Relaxed structures: CdSe

The outermost plane of Se on both faces of a (10-10) film of CdSe was replaced by S or Te. The film has 16 atoms in its cell. They relaxed, at the in-plane lattice that an earlier step gave it.

A (10-10) film of CdSe, about 15 Å thick, relaxed in PBEsol (VASP):
16
Lattice="4.308 0 0 0 7.0308 0 0 0 25.4363" pbc="T T F"
Se 2.154 6.258 6.246
Cd 2.154 3.897 7.141
Cd 0 6.898 7.593
Se 0 2.577 7.786
Se 0 6.097 10.148
Cd 0 3.45 10.302
Cd 2.154 6.95 11.405
Se 2.154 2.566 11.531
Se 2.154 6.081 13.906
Cd 2.154 3.434 14.031
Cd 0 6.966 15.134
Se 0 2.582 15.288
Se 0 6.092 17.65
Cd 0 3.383 17.844
Cd 2.154 0.382 18.296
Se 2.154 2.742 19.19

A (10-10) film of CdSe, about 15 Å thick, with S for the outermost Se, relaxed in PBEsol (VASP):
16
Lattice="4.308 0 0 0 7.0308 0 0 0 25.9457" pbc="T T F"
S 2.154 6.255 6.727
Cd 2.154 3.95 7.445
Cd 0 6.908 7.858
Se 0 2.593 8.01
Se 0 6.083 10.418
Cd 0 3.434 10.545
Cd 2.154 6.925 11.677
Se 2.154 2.545 11.768
Se 2.154 6.061 14.178
Cd 2.154 3.41 14.269
Cd 0 6.95 15.401
Se 0 2.567 15.528
Se 0 6.108 17.936
Cd 0 3.392 18.087
Cd 2.154 0.434 18.501
S 2.154 2.74 19.219

A (10-10) film of CdSe, about 15 Å thick, with Te for the outermost Se, relaxed in PBEsol (VASP):
16
Lattice="4.308 0 0 0 7.0308 0 0 0 25.9457" pbc="T T F"
Te 2.154 6.255 6.2
Cd 2.154 3.817 7.333
Cd 0 6.897 7.824
Se 0 2.558 8.093
Se 0 6.118 10.376
Cd 0 3.477 10.585
Cd 2.154 6.98 11.632
Se 2.154 2.592 11.813
Se 2.154 6.107 14.133
Cd 2.154 3.465 14.314
Cd 0 6.992 15.361
Se 0 2.602 15.569
Se 0 6.073 17.852
Cd 0 3.382 18.122
Cd 2.154 0.301 18.613
Te 2.154 2.739 19.746
